Relaxed structures: Ag3Cu2NiSn2

Biaxial strain was applied to Ag3Cu2NiSn2 in the (010) plane. Positive strain is tensile. Indices refer to the conventional cell of the ordered crystal (Amm2). The atoms and the rest of the lattice relaxed, so that the only stress is the imposed one.

Ag3Cu2NiSn2 (Amm2), relaxed in optB88-vdW (SIESTA):
{"group": "Amm2", "cell": {"a": 4.536, "b": 5.801, "c": 10.427}, "sites": [["Ag", "2b", 0.5, 0, 0.1617], ["Ag", "4d", 0, 0.2459, 0.0707], ["Cu", "4e", 0.5, 0.2246, 0.9197], ["Ni", "2a", 0, 0, 0.8368], ["Sn", "2a", 0, 0, 0.3349], ["Sn", "2b", 0.5, 0, 0.6859]]}

Ag3Cu2NiSn2 (Amm2), -0.75% biaxial strain in the (010) plane, relaxed in PBEsol (GPAW) (doubtful):
{"group": "Amm2", "cell": {"a": 4.414, "b": 5.712, "c": 10.026}, "sites": [["Ag", "2b", 0.5, 0, 0.1644], ["Ag", "4d", 0, 0.247, 0.0731], ["Cu", "4e", 0.5, 0.2286, 0.9174], ["Ni", "2a", 0, 0, 0.8344], ["Sn", "2a", 0, 0, 0.3364], ["Sn", "2b", 0.5, 0, 0.6839]]}

Ag3Cu2NiSn2 (Amm2), -0.75% biaxial strain in the (010) plane, relaxed in optB88-vdW (SIESTA):
{"group": "Amm2", "cell": {"a": 4.501, "b": 5.863, "c": 10.349}, "sites": [["Ag", "2b", 0.5, 0, 0.1633], ["Ag", "4d", 0, 0.2447, 0.0711], ["Cu", "4e", 0.5, 0.2221, 0.919], ["Ni", "2a", 0, 0, 0.8364], ["Sn", "2a", 0, 0, 0.3362], ["Sn", "2b", 0.5, 0, 0.6838]]}

Ag3Cu2NiSn2 (Amm2), -1.5% biaxial strain in the (010) plane, relaxed in PBEsol (GPAW):
{"group": "Amm2", "cell": {"a": 4.381, "b": 5.778, "c": 9.95}, "sites": [["Ag", "2b", 0.5, 0, 0.1648], ["Ag", "4d", 0, 0.2465, 0.0737], ["Cu", "4e", 0.5, 0.2267, 0.9165], ["Ni", "2a", 0, 0, 0.8348], ["Sn", "2a", 0, 0, 0.3374], ["Sn", "2b", 0.5, 0, 0.6824]]}

Ag3Cu2NiSn2 (Amm2), -1.5% biaxial strain in the (010) plane, relaxed in optB88-vdW (SIESTA):
{"group": "Amm2", "cell": {"a": 4.467, "b": 5.931, "c": 10.27}, "sites": [["Ag", "2b", 0.5, 0, 0.1641], ["Ag", "4d", 0, 0.2438, 0.0719], ["Cu", "4e", 0.5, 0.22, 0.9182], ["Ni", "2a", 0, 0, 0.8362], ["Sn", "2a", 0, 0, 0.3374], ["Sn", "2b", 0.5, 0, 0.6821]]}

Ag3Cu2NiSn2 (Amm2), -2.25% biaxial strain in the (010) plane, relaxed in PBEsol (GPAW):
{"group": "Amm2", "cell": {"a": 4.347, "b": 5.845, "c": 9.874}, "sites": [["Ag", "2b", 0.5, 0, 0.1653], ["Ag", "4d", 0, 0.2458, 0.0744], ["Cu", "4e", 0.5, 0.2248, 0.9157], ["Ni", "2a", 0, 0, 0.8351], ["Sn", "2a", 0, 0, 0.3386], ["Sn", "2b", 0.5, 0, 0.6808]]}

Ag3Cu2NiSn2 (Amm2), -2.25% biaxial strain in the (010) plane, relaxed in optB88-vdW (SIESTA):
{"group": "Amm2", "cell": {"a": 4.433, "b": 6.003, "c": 10.192}, "sites": [["Ag", "2b", 0.5, 0, 0.1648], ["Ag", "4d", 0, 0.2428, 0.0726], ["Cu", "4e", 0.5, 0.2171, 0.9172], ["Ni", "2a", 0, 0, 0.8366], ["Sn", "2a", 0, 0, 0.3389], ["Sn", "2b", 0.5, 0, 0.6802]]}

Ag3Cu2NiSn2 (Amm2), -2.25% biaxial strain in the (010) plane, other dimensions held, relaxed in PBEsol (GPAW):
{"group": "Amm2", "cell": {"a": 4.347, "b": 5.654, "c": 9.874}, "sites": [["Ag", "2b", 0.5, 0, 0.1648], ["Ag", "4d", 0, 0.2473, 0.0737], ["Cu", "4e", 0.5, 0.231, 0.917], ["Ni", "2a", 0, 0, 0.8344], ["Sn", "2a", 0, 0, 0.3365], ["Sn", "2b", 0.5, 0, 0.6829]]}

Ag3Cu2NiSn2 (Amm2), -2.25% biaxial strain in the (010) plane, other dimensions held, relaxed in optB88-vdW (SIESTA):
{"group": "Amm2", "cell": {"a": 4.433, "b": 5.801, "c": 10.192}, "sites": [["Ag", "2b", 0.5, 0, 0.1633], ["Ag", "4d", 0, 0.2453, 0.072], ["Cu", "4e", 0.5, 0.2248, 0.9185], ["Ni", "2a", 0, 0, 0.8361], ["Sn", "2a", 0, 0, 0.3363], ["Sn", "2b", 0.5, 0, 0.6832]]}
